Relaxed structures: NbO2

In NbO2, every Nb atom was replaced by Ti, V, Ta or W. Each began in the structure of NbO2, and the atoms and the lattice relaxed within its symmetry.

NbO2 (I41/a), relaxed in r2SCAN+D3(BJ):
{"group": "I4_1/a", "origin": 2, "cell": {"a": 13.695, "c": 5.977}, "sites": [["Nb", "16f", 0.114, 0.3756, 0.9736], ["Nb", "16f", 0.125, 0.1155, 0.7209], ["O", "16f", 0.0126, 0.1258, 0.4895], ["O", "16f", 0.0261, 0.1242, 0.0034], ["O", "16f", 0.1251, 0.4759, 0.2485], ["O", "16f", 0.1251, 0.4872, 0.7571]]}

TaO2 (I41/a), relaxed in r2SCAN:
{"group": "I4_1/a", "origin": 2, "cell": {"a": 13.749, "c": 5.946}, "sites": [["O", "16f", 0.0122, 0.1259, 0.4896], ["O", "16f", 0.0263, 0.1243, 0.0033], ["O", "16f", 0.1249, 0.4755, 0.249], ["O", "16f", 0.1251, 0.488, 0.7571], ["Ta", "16f", 0.1152, 0.3757, 0.9745], ["Ta", "16f", 0.1252, 0.1167, 0.7237]]}

TaO2 (I41/a), relaxed in PBEsol:
{"group": "I4_1/a", "origin": 2, "cell": {"a": 13.621, "c": 5.986}, "sites": [["O", "16f", 0.0139, 0.129, 0.4752], ["O", "16f", 0.0299, 0.1217, 0.0115], ["O", "16f", 0.1239, 0.4762, 0.2521], ["O", "16f", 0.1269, 0.4883, 0.7494], ["Ta", "16f", 0.1124, 0.3796, 0.9748], ["Ta", "16f", 0.1236, 0.1199, 0.7249]]}

TaO2 (I41/a), relaxed in r2SCAN+D3(BJ):
{"group": "I4_1/a", "origin": 2, "cell": {"a": 13.717, "c": 5.937}, "sites": [["O", "16f", 0.0121, 0.1259, 0.4895], ["O", "16f", 0.0265, 0.1243, 0.0034], ["O", "16f", 0.1249, 0.4753, 0.2488], ["O", "16f", 0.1251, 0.4881, 0.7572], ["Ta", "16f", 0.1151, 0.3757, 0.9745], ["Ta", "16f", 0.1252, 0.1167, 0.7237]]}

WO2 (I41/a), relaxed in r2SCAN (doubtful: two programs disagree under PBEsol):
{"group": "I4_1/a", "origin": 2, "cell": {"a": 13.877, "c": 5.535}, "sites": [["O", "16f", 0.0109, 0.1252, 0.5006], ["O", "16f", 0.0242, 0.125, 0.9935], ["O", "16f", 0.1249, 0.4886, 0.751], ["O", "16f", 0.1249, 0.4758, 0.2577], ["W", "16f", 0.1206, 0.3746, 0.9756], ["W", "16f", 0.1247, 0.1198, 0.7196]]}

WO2 (I41/a), relaxed in PBEsol (doubtful: two programs disagree under PBEsol):
{"group": "I4_1/a", "origin": 2, "cell": {"a": 13.846, "c": 5.52}, "sites": [["O", "16f", 0.0114, 0.1252, 0.5006], ["O", "16f", 0.0239, 0.125, 0.9943], ["O", "16f", 0.1248, 0.4882, 0.7506], ["O", "16f", 0.125, 0.4762, 0.2566], ["W", "16f", 0.1211, 0.3746, 0.9778], ["W", "16f", 0.1247, 0.1204, 0.7225]]}

WO2 (I41/a), relaxed in r2SCAN+D3(BJ):
{"group": "I4_1/a", "origin": 2, "cell": {"a": 13.848, "c": 5.525}, "sites": [["O", "16f", 0.0109, 0.1252, 0.5003], ["O", "16f", 0.0242, 0.125, 0.9935], ["O", "16f", 0.1248, 0.4887, 0.7513], ["O", "16f", 0.125, 0.4758, 0.2578], ["W", "16f", 0.1206, 0.3746, 0.976], ["W", "16f", 0.1248, 0.1198, 0.7194]]}

TiO2 (I41/a), held on the lattice of NbO2, relaxed in r2SCAN:
{"group": "I4_1/a", "origin": 2, "cell": {"a": 13.729, "c": 5.99}, "sites": [["O", "16f", 0.0297, 0.1249, 0.9974], ["O", "16f", 0.0347, 0.125, 0.498], ["O", "16f", 0.1249, 0.4703, 0.254], ["O", "16f", 0.1252, 0.4654, 0.7526], ["Ti", "16f", 0.1061, 0.3746, 0.9843], ["Ti", "16f", 0.1247, 0.1049, 0.7333]]}

TiO2 (I41/a), held on the lattice of NbO2, relaxed in PBEsol:
{"group": "I4_1/a", "origin": 2, "cell": {"a": 13.629, "c": 5.993}, "sites": [["O", "16f", 0.0294, 0.125, 0.9978], ["O", "16f", 0.0341, 0.1251, 0.4982], ["O", "16f", 0.1249, 0.4705, 0.2536], ["O", "16f", 0.1252, 0.4661, 0.7523], ["Ti", "16f", 0.1072, 0.3746, 0.9846], ["Ti", "16f", 0.1248, 0.1061, 0.7338]]}

TiO2 (I41/a), held on the lattice of NbO2, relaxed in r2SCAN+D3(BJ):
{"group": "I4_1/a", "origin": 2, "cell": {"a": 13.693, "c": 5.978}, "sites": [["O", "16f", 0.0295, 0.1249, 0.9977], ["O", "16f", 0.0343, 0.125, 0.4982], ["O", "16f", 0.1249, 0.4704, 0.2535], ["O", "16f", 0.1252, 0.4658, 0.7524], ["Ti", "16f", 0.1067, 0.3746, 0.9848], ["Ti", "16f", 0.1247, 0.1056, 0.7339]]}
